Relaxed structures: CdHgZn3Te5

One point defect at a time was put into CdHgZn3Te5: Zn vacancy (site 1 of 3); Te interstitial; Hg interstitial. The perfect cell has 30 atoms. Its lattice was held, and the atoms relaxed.

CdHgZn3Te5 (P1), relaxed in r2SCAN:
30
Lattice="-1.7201 4.4344 6.078 1.7201 8.8687 -6.078 -9.8228 -2.2172 -6.0589" pbc="T T T"
Te -8.554 4.433 -10.527
Zn -8.956 6.65 -9.118
Zn -4.671 6.651 -7.879
Te -7.212 2.218 -7.119
Te -7.212 6.652 -7.119
Te -3.147 6.65 -5.704
Cd -7.623 0.002 -5.429
Cd -7.623 4.436 -5.429
Cd -7.623 8.87 -5.429
Te -10.274 -0.002 -4.449
Te -10.274 4.433 -4.449
Zn -3.432 4.433 -4.243
Zn -3.432 8.868 -4.243
Te -5.875 -0.001 -3.199
Te -5.875 4.434 -3.199
Te -5.875 8.868 -3.199
Zn -10.676 2.216 -3.04
Zn -10.676 6.65 -3.04
Te -1.663 4.436 -2.277
Te -1.663 8.87 -2.277
Zn -6.391 2.217 -1.801
Zn -6.391 6.651 -1.801
Te -8.932 2.218 -1.041
Hg -2.214 2.221 -0.613
Hg -2.214 6.655 -0.613
Hg -2.214 11.089 -0.613
Te -4.867 2.215 0.374
Te -4.867 6.65 0.374
Zn -5.152 4.433 1.835
Te -3.383 4.436 3.801

CdHgZn3Te5 (P1), relaxed in PBEsol:
30
Lattice="-1.7028 4.3995 6.0195 1.7028 8.7991 -6.0195 -9.7394 -2.1998 -6.0048" pbc="T T T"
Te -8.483 4.397 -10.43
Zn -8.881 6.597 -9.032
Zn -4.634 6.599 -7.808
Te -7.153 2.201 -7.048
Te -7.153 6.601 -7.048
Te -3.117 6.597 -5.654
Cd -7.56 0.003 -5.378
Cd -7.56 4.402 -5.378
Cd -7.56 8.802 -5.378
Te -10.186 -0.002 -4.41
Te -10.186 4.397 -4.41
Zn -3.403 4.398 -4.209
Zn -3.403 8.797 -4.209
Te -5.828 -0.001 -3.173
Te -5.828 4.399 -3.173
Te -5.828 8.798 -3.173
Zn -10.584 2.197 -3.012
Zn -10.584 6.597 -3.012
Te -1.652 4.401 -2.253
Te -1.652 8.801 -2.253
Zn -6.337 2.199 -1.789
Zn -6.337 6.599 -1.789
Te -8.856 2.201 -1.028
Hg -2.19 2.204 -0.607
Hg -2.19 6.603 -0.607
Hg -2.19 11.003 -0.607
Te -4.82 2.197 0.365
Te -4.82 6.597 0.365
Zn -5.106 4.398 1.811
Te -3.355 4.401 3.767

A neutral Zn vacancy (site 1 of 3) in CdHgZn3Te5 (P1), 30-atom cell, relaxed in r2SCAN:
29
Lattice="-1.7201 4.4344 6.078 1.7201 8.8687 -6.078 -9.8228 -2.2172 -6.0589" pbc="T T T"
Zn -4.737 6.65 -7.819
Te -7.3 6.66 -7.282
Te -7.237 2.217 -7.121
Te -3.1 6.652 -5.709
Cd -7.609 4.522 -5.495
Cd -7.687 8.769 -5.459
Cd -7.714 0.014 -5.384
Te 1.243 6.725 -4.397
Te -10.311 -0.072 -4.32
Zn -3.431 4.436 -4.237
Zn -3.402 8.865 -4.169
Te -5.886 0.001 -3.19
Te -5.893 4.434 -3.215
Te -5.894 8.873 -3.212
Te -1.468 8.874 -2.388
Te -1.655 4.435 -2.264
Zn -6.422 2.213 -1.782
Zn -6.408 6.653 -1.799
Te -8.965 2.225 -1.013
Hg -2.218 6.769 -0.706
Hg -2.101 10.932 -0.592
Hg -2.125 2.238 -0.503
Te -4.855 2.217 0.38
Te -4.851 6.651 0.366
Te -0.457 6.651 1.557
Zn -5.139 4.423 1.865
Zn -0.839 8.883 2.942
Zn -0.861 4.422 2.983
Te -3.389 4.436 3.851

A neutral Zn vacancy (site 1 of 3) in CdHgZn3Te5 (P1), 30-atom cell, relaxed in PBEsol:
29
Lattice="-1.7028 4.3995 6.0195 1.7028 8.7991 -6.0195 -9.7394 -2.1998 -6.0048" pbc="T T T"
Zn -4.72 6.595 -7.749
Te -7.286 6.613 -7.253
Te -7.184 2.198 -7.045
Te -3.071 6.6 -5.664
Cd -7.547 4.498 -5.455
Cd -7.635 8.691 -5.409
Cd -7.667 0.012 -5.329
Te 1.221 6.714 -4.329
Zn -3.398 4.403 -4.2
Zn -3.354 8.792 -4.122
Te -5.842 -0.001 -3.166
Te -5.848 4.403 -3.195
Te -5.844 8.804 -3.192
Te -1.401 8.809 -2.371
Te -1.639 4.397 -2.235
Zn -6.37 2.198 -1.771
Zn -6.357 6.603 -1.785
Te -8.893 2.204 -0.997
Hg -2.18 6.72 -0.704
Hg -2.076 10.851 -0.589
Hg -2.1 2.219 -0.494
Te -4.806 2.197 0.373
Te -4.795 6.603 0.353
Te -0.449 6.598 1.545
Te -0.497 2.073 1.756
Zn -5.091 4.393 1.839
Zn -0.828 8.825 2.912
Zn -0.847 4.371 2.951
Te -3.357 4.401 3.818

A neutral Te interstitial in CdHgZn3Te5 (P1), 30-atom cell, relaxed in r2SCAN:
31
Lattice="-1.7201 4.4344 6.078 1.7201 8.8687 -6.078 -9.8228 -2.2172 -6.0589" pbc="T T T"
Zn -8.945 2.02 -8.766
Zn -4.632 6.682 -7.92
Te -7.137 6.518 -7.241
Te -7.158 2.145 -6.896
Te -3.316 6.719 -5.614
Cd -7.611 4.455 -5.356
Cd -7.307 8.677 -5.44
Cd -7.696 -0.066 -5.231
Te 1.061 8.024 -5.06
Te -9.859 7.611 -4.818
Te -10.23 4.315 -4.284
Zn -3.416 4.485 -4.167
Zn -3.363 8.936 -4.155
Te -5.863 0.07 -3.114
Te -5.863 4.49 -3.128
Te -5.791 8.896 -3.13
Zn -10.744 2.264 -2.772
Zn 0.707 9.205 -2.813
Te -1.651 4.624 -2.199
Te -1.773 9.061 -2.082
Zn -6.412 6.708 -1.771
Zn -6.427 2.291 -1.738
Te -8.917 2.193 -0.882
Hg -2.631 11.452 -0.834
Hg -2.269 2.442 -0.543
Hg -2.164 6.799 -0.405
Te -4.901 2.283 0.435
Te -4.879 6.775 0.374
Te -0.528 2.471 1.719
Zn -5.23 4.563 1.743
Te -3.5 4.746 3.688

A neutral Te interstitial in CdHgZn3Te5 (P1), 30-atom cell, relaxed in PBEsol:
31
Lattice="-1.7028 4.3995 6.0195 1.7028 8.7991 -6.0195 -9.7394 -2.1998 -6.0048" pbc="T T T"
Zn -8.875 2.015 -8.69
Zn -4.585 6.635 -7.853
Te -7.069 6.48 -7.157
Te -7.105 2.145 -6.831
Te -3.298 6.666 -5.556
Cd -7.261 8.616 -5.369
Cd -7.558 4.435 -5.302
Cd -7.622 -0.053 -5.19
Te 1.102 7.985 -5.031
Te -9.791 7.513 -4.826
Te -10.157 4.282 -4.253
Zn -3.392 4.445 -4.131
Zn -3.324 8.869 -4.116
Te -5.809 0.076 -3.09
Te -5.82 4.458 -3.103
Te -5.737 8.828 -3.1
Zn 0.702 9.115 -2.774
Zn -10.653 2.237 -2.74
Te -1.648 4.578 -2.174
Te -1.759 8.997 -2.046
Zn -6.365 6.658 -1.762
Zn -6.377 2.276 -1.729
Te -8.844 2.175 -0.865
Hg -2.594 11.368 -0.78
Hg -2.243 2.405 -0.538
Hg -2.155 6.736 -0.423
Te -4.856 2.26 0.422
Te -4.839 6.721 0.363
Te -0.518 2.436 1.696
Zn -5.182 4.522 1.714
Te -3.471 4.701 3.654

A neutral Hg interstitial in CdHgZn3Te5 (P1), 30-atom cell, relaxed in r2SCAN:
31
Lattice="-1.7201 4.4344 6.078 1.7201 8.8687 -6.078 -9.8228 -2.2172 -6.0589" pbc="T T T"
Zn -4.746 6.581 -7.908
Te -7.21 2.158 -7.226
Te -7.255 6.597 -7.157
Te -3.152 6.699 -5.83
Cd -7.592 -0.022 -5.498
Cd -7.544 4.348 -5.524
Cd -7.524 8.779 -5.406
Te -10.196 8.92 -4.579
Te -10.22 -0.033 -4.474
Te -10.109 4.285 -4.368
Zn -3.418 4.463 -4.342
Zn -3.4 8.834 -4.3
Te -5.843 4.371 -3.274
Te -5.936 -0.074 -3.21
Te -5.818 8.812 -3.19
Zn 0.872 8.839 -3.138
Zn -10.589 2.106 -2.985
Te -1.621 8.67 -2.405
Te -1.663 4.365 -2.285
Zn -6.379 2.178 -1.861
Zn -6.405 6.567 -1.912
Te -8.875 2.137 -1.005
Hg -2.107 11.102 -1.006
Hg -2.227 2.196 -0.539
Hg -2.343 6.014 -0.233
Te -4.888 2.17 0.331
Te -5.073 6.5 0.368
Hg -2.557 8.758 0.658
Zn -5.25 4.316 1.832
Zn -0.823 8.904 2.9
Te -3.353 4.534 3.687

A neutral Hg interstitial in CdHgZn3Te5 (P1), 30-atom cell, relaxed in PBEsol:
31
Lattice="-1.7028 4.3995 6.0195 1.7028 8.7991 -6.0195 -9.7394 -2.1998 -6.0048" pbc="T T T"
Zn -8.864 6.544 -9.075
Zn -4.705 6.533 -7.85
Te -7.153 2.128 -7.139
Te -7.184 6.535 -7.066
Te -3.144 6.63 -5.764
Cd -7.485 4.302 -5.451
Cd -7.53 -0.039 -5.439
Cd -7.462 8.723 -5.37
Te -10.101 8.833 -4.512
Te -10.128 -0.064 -4.41
Te -10.053 4.249 -4.388
Zn -3.402 4.375 -4.297
Zn -3.401 8.747 -4.254
Te -5.868 -0.073 -3.193
Te -5.797 4.325 -3.236
Te -5.79 8.734 -3.16
Zn -10.549 6.583 -3.112
Zn -10.511 2.097 -2.992
Te -1.622 8.63 -2.367
Te -1.656 4.248 -2.243
Zn -6.358 6.506 -1.882
Zn -6.328 2.147 -1.847
Te -8.811 2.123 -1.016
Hg -2.116 11.06 -0.916
Hg -2.218 2.139 -0.486
Hg -2.232 6.232 -0.508
Te -4.862 2.133 0.336
Te -4.959 6.451 0.324
Hg -2.543 8.764 0.725
Zn -5.176 4.296 1.787
Te -3.325 4.491 3.655
